Relaxed structures: CdMg7S6Te2

The amount of Au in CdMg7S6Te2 was varied, by putting it in place of one Mg atom (site 3 of 7) in cells of 48 and 16 atoms. In each cell the atoms and the lattice relaxed.

Au substituting for Mg (site 3 of 7) in CdMg7S6Te2 (P3m1), 4.76% Au, relaxed in PBEsol (VASP):
{"group": "P31m", "cell": {"a": 7.136, "c": 27.241}, "sites": [["Au", "1a", 0, 0, 0.9884], ["Cd", "3c", 0, 0.3333, 0.3782], ["Mg", "1a", 0, 0, 0.4993], ["Mg", "2b", "1/3", "2/3", 0.4992], ["Mg", "2b", "1/3", "2/3", 0.9942], ["Mg", "3c", 0, 0.3327, 0.7308], ["Mg", "3c", 0, 0.3328, 0.1441], ["Mg", "3c", 0, 0.6665, 0.2593], ["Mg", "3c", 0, 0.6665, 0.6155], ["Mg", "3c", 0, 0.6666, 0.8786], ["S", "1a", 0, 0, 0.4093], ["S", "1a", 0, 0, 0.9002], ["S", "2b", "1/3", "2/3", 0.4093], ["S", "2b", "1/3", "2/3", 0.9052], ["S", "3c", 0, 0.3331, 0.6411], ["S", "3c", 0, 0.3332, 0.2851], ["S", "3c", 0, 0.6662, 0.1696], ["S", "3c", 0, 0.6666, 0.5254], ["Te", "3c", 0, 0.3233, 0.0412], ["Te", "3c", 0, 0.6658, 0.7764]]}

Au substituting for Mg (site 3 of 7) in CdMg7S6Te2 (P3m1), 14.3% Au, spin-polarized, relaxed in PBEsol (VASP):
16
Lattice="0 -3.5549 2.0524 0 3.5549 2.0524 -27.2459 0 0" pbc="T T T"
Te -26.195 0 0
Mg -23.361 0 0
S -19.497 0 0
Cd -16.961 0 0
S -9.766 0 0
Mg -7.321 0 0
S -22.656 -1.185 2.052
Mg -20.209 -1.185 2.052
S -12.929 -1.185 2.052
Mg -10.474 -1.185 2.052
Te -6.043 -1.185 2.052
Mg -3.206 -1.185 2.052
S -16.102 1.185 2.052
Mg -13.653 1.185 2.052
S -2.612 1.185 2.052
Au -0.18 1.185 2.052
